Hf5CP4 (I4/m)

Hf5CP4 was built from Hf5CN4 (I4/m; itself made from HfN by substitution) by replacing N by P.

VASP relaxed the cell in r2SCAN, with PBE PAW potentials (C, P, Hf_pv), a 520 eV cutoff, Gaussian smearing of 0.1 eV. A copy was also relaxed with PBE (VASP) and the machine-learned potential PET-OMat-S.

Computing times, on virtual CPUs of a shared server
Method | k-points | One run
r2SCAN (VASP) | 8×8×8 | not given
r2SCAN (GPAW) | 8×8×8 | 19 min on 8 CPUs
PBE (VASP) | 8×8×8 | not given
LAK (VASP) | 8×8×8 | not given
PET-OMat-S | n/a | under 1 s on 1 CPU
One run is the wall time to compute the 10-atom cell from scratch, at fixed geometry with those k-points, plus any analysis of its bands, orbitals and charges, which differs between methods.

The formation energy's elemental references include diamond-cubic C and orthorhombic P. The density of states is a broadened average over interpolated bands, and can be 20% or more from the value at the Fermi level itself.

Property | r2SCAN | PBE | PET-OMat-S
Formation energy (eV/atom) | −1.276 | −1.151 | −1.153
Volume per atom (Å³) | 16.84 | 16.96 | 16.95
Bulk modulus (GPa) | n/a | n/a | 142
Density of states within 0.4 eV of E_F (states/eV per atom) | 0.32 | 0.36 | n/a

It has no band gap in r2SCAN, and the states at the Fermi level are mainly Hf d.

At 0 K, PET-OMat-S finds no imaginary vibration in a supercell of 80 atoms.

The crystal is tetragonal (I4/m). Its primitive cell in POSCAR format:
Hf5CP4
1.0
-4.0527 4.0527 2.5639
4.0527 -4.0527 2.5639
4.0527 4.0527 -2.5639
C P Hf
1 4 5
Direct
0.5 0.5 0
0.0929 0.6952 0.7881
0.6952 0.9071 0.6023
0.3048 0.0929 0.3977
0.9071 0.3048 0.2119
0.7662 0.5909 0.357
0.4091 0.7662 0.1753
0 0 0
0.5909 0.2338 0.8247
0.2338 0.4091 0.643